Relaxed structures: Na2LiAg3C6

In Na2LiAg3C6, a fraction x of the Ag atoms was replaced by Au. Every composition used one cell of 12 atoms with 3 of these sites, and the atoms and the lattice relaxed.

Na2LiAg3C6 (R32), relaxed in BLYP (VASP):
{"group": "R32", "cell": {"a": 7.464, "c": 16.088}, "sites": [["Ag", "9e", 0, 0.3562, 0.5], ["C", "18f", 0.0058, 0.3104, 0.9614], ["Li", "3a", 0, 0, 0], ["Na", "6c", 0, 0, 0.3385]]}

Na2LiAg3C6 (R32), relaxed in vdW-DF2 (VASP):
{"group": "R32", "cell": {"a": 7.286, "c": 16.23}, "sites": [["Ag", "9e", 0, 0.3587, 0.5], ["C", "18f", 0.0068, 0.3106, 0.9618], ["Li", "3a", 0, 0, 0], ["Na", "6c", 0, 0, 0.342]]}

Na2LiAg3C6 (R32), relaxed in HISS (our DFT code):
{"group": "R32", "cell": {"a": 7.278, "c": 15.912}, "sites": [["Ag", "9e", 0, 0.3603, 0.5], ["C", "18f", 0.0071, 0.31, 0.9616], ["Li", "3a", 0, 0, 0], ["Na", "6c", 0, 0, 0.3405]]}

Na2LiAg3C6 (R32), relaxed in LDA (SIESTA):
{"group": "R32", "cell": {"a": 6.894, "c": 15.67}, "sites": [["Ag", "9e", 0, 0.3835, 0.5], ["C", "18f", 0.0184, 0.3142, 0.9602], ["Li", "3a", 0, 0, 0], ["Na", "6c", 0, 0, 0.3573]]}

Na2LiAg2AuC6 (C2), relaxed in PBEsol (our DFT code) (doubtful: two programs disagree under PBEsol):
{"group": "C2", "cell": {"a": 11.193, "b": 7.2, "c": 6.693, "beta": 120.08}, "sites": [["Ag", "4c", 0.1862, 0.3178, 0.8697], ["Au", "2b", 0, 0.8612, 0.5], ["C", "4c", 0.0455, 0.3063, 0.9722], ["C", "4c", 0.1136, 0.8538, 0.3514], ["C", "4c", 0.1869, 0.8403, 0.2604], ["Li", "2a", 0, 0.0026, 0], ["Na", "4c", 0.154, 0.4999, 0.346]]}

Na2LiAg2AuC6 (C2), relaxed in BLYP (VASP):
{"group": "C2", "cell": {"a": 11.446, "b": 7.468, "c": 6.902, "beta": 119.1}, "sites": [["Ag", "4c", 0.1804, 0.323, 0.8574], ["Au", "2b", 0, 0.8528, 0.5], ["C", "4c", 0.0422, 0.3082, 0.9677], ["C", "4c", 0.1141, 0.8496, 0.3515], ["C", "4c", 0.188, 0.8428, 0.2662], ["Li", "2a", 0, 0.0022, 0], ["Na", "4c", 0.161, 0.499, 0.3384]]}

Na2LiAg2AuC6 (C2), relaxed in vdW-DF2 (VASP):
{"group": "C2", "cell": {"a": 11.495, "b": 7.283, "c": 6.856, "beta": 120.7}, "sites": [["Ag", "4c", 0.1822, 0.3214, 0.8606], ["Au", "2b", 0, 0.855, 0.5], ["C", "4c", 0.0425, 0.3078, 0.9696], ["C", "4c", 0.1144, 0.8509, 0.3517], ["C", "4c", 0.1869, 0.842, 0.2659], ["Li", "2a", 0, 0.0022, 0], ["Na", "4c", 0.1565, 0.4992, 0.3431]]}

Na2LiAg2AuC6 (C2), relaxed in HSE06 (our DFT code):
{"group": "C2", "cell": {"a": 11.309, "b": 7.311, "c": 6.798, "beta": 119.68}, "sites": [["Ag", "4c", 0.1822, 0.3215, 0.8604], ["Au", "2b", 0, 0.855, 0.5], ["C", "4c", 0.0429, 0.3075, 0.9687], ["C", "4c", 0.1134, 0.8508, 0.3514], ["C", "4c", 0.1872, 0.8424, 0.2652], ["Li", "2a", 0, 0.0024, 0], ["Na", "4c", 0.1593, 0.4991, 0.3403]]}

Na2LiAg2AuC6 (C2), relaxed in HISS (our DFT code):
{"group": "C2", "cell": {"a": 11.286, "b": 7.282, "c": 6.773, "beta": 119.84}, "sites": [["Ag", "4c", 0.1832, 0.3207, 0.8623], ["Au", "2b", 0, 0.8562, 0.5], ["C", "4c", 0.0429, 0.3071, 0.9696], ["C", "4c", 0.1135, 0.8513, 0.351], ["C", "4c", 0.1865, 0.8422, 0.2648], ["Li", "2a", 0, 0.0026, 0], ["Na", "4c", 0.1587, 0.4993, 0.341]]}

Na2LiAg2AuC6 (C2), relaxed in LDA (SIESTA):
{"group": "C2", "cell": {"a": 11.096, "b": 6.928, "c": 6.533, "beta": 122.23}, "sites": [["Ag", "4c", 0.1962, 0.3093, 0.8905], ["Au", "2b", 0, 0.8742, 0.5], ["C", "4c", 0.0508, 0.3065, 0.9821], ["C", "4c", 0.1159, 0.8599, 0.3559], ["C", "4c", 0.1853, 0.8333, 0.2549], ["Li", "2a", 0, 0.0043, 0], ["Na", "4c", 0.1379, 0.5017, 0.3618]]}

Na2LiAgAu2C6 (C2), relaxed in PBEsol (our DFT code) (doubtful: two programs disagree under PBEsol):
{"group": "C2", "cell": {"a": 11.212, "b": 7.19, "c": 6.614, "beta": 119.48}, "sites": [["Ag", "2b", 0, 0.8716, 0.5], ["Au", "4c", 0.1796, 0.3158, 0.8618], ["C", "4c", 0.0445, 0.3034, 0.9694], ["C", "4c", 0.1174, 0.8568, 0.3487], ["C", "4c", 0.1926, 0.8385, 0.2603], ["Li", "2a", 0, 0.9976, 0], ["Na", "4c", 0.1521, 0.5009, 0.3475]]}

Na2LiAgAu2C6 (C2), relaxed in HSE06 (our DFT code):
{"group": "C2", "cell": {"a": 11.338, "b": 7.331, "c": 6.679, "beta": 118.93}, "sites": [["Ag", "2b", 0, 0.8622, 0.5], ["Au", "4c", 0.1761, 0.32, 0.8561], ["C", "4c", 0.0421, 0.3053, 0.9666], ["C", "4c", 0.1181, 0.8529, 0.3463], ["C", "4c", 0.1942, 0.8408, 0.2628], ["Li", "2a", 0, 0.9978, 0], ["Na", "4c", 0.1589, 0.5011, 0.3414]]}

Na2LiAu3C6 (R32), relaxed in BLYP (VASP):
{"group": "R32", "cell": {"a": 7.515, "c": 15.761}, "sites": [["Au", "9e", 0, 0.3546, 0.5], ["C", "18f", 0.0057, 0.3101, 0.9606], ["Li", "3a", 0, 0, 0], ["Na", "6c", 0, 0, 0.3394]]}

Na2LiAu3C6 (R32), relaxed in vdW-DF2 (VASP):
{"group": "R32", "cell": {"a": 7.298, "c": 15.86}, "sites": [["Au", "9e", 0, 0.3577, 0.5], ["C", "18f", 0.0078, 0.3107, 0.961], ["Li", "3a", 0, 0, 0], ["Na", "6c", 0, 0, 0.3472]]}

Na2LiAu3C6 (R32), relaxed in HSE06 (our DFT code):
{"group": "R32", "cell": {"a": 7.338, "c": 15.572}, "sites": [["Au", "9e", 0, 0.3572, 0.5], ["C", "18f", 0.0068, 0.3098, 0.9604], ["Li", "3a", 0, 0, 0], ["Na", "6c", 0, 0, 0.3419]]}

Na2LiAu3C6 (R32), relaxed in HISS (our DFT code):
{"group": "R32", "cell": {"a": 7.295, "c": 15.53}, "sites": [["Au", "9e", 0, 0.3588, 0.5], ["C", "18f", 0.0075, 0.3096, 0.9607], ["Li", "3a", 0, 0, 0], ["Na", "6c", 0, 0, 0.343]]}

Na2LiAu3C6 (R32), relaxed in LDA (SIESTA):
{"group": "R32", "cell": {"a": 6.844, "c": 15.45}, "sites": [["Au", "9e", 0, 0.3793, 0.5], ["C", "18f", 0.0161, 0.3705, 0.6265], ["Li", "3a", 0, 0, 0], ["Na", "6c", 0, 0, 0.371]]}
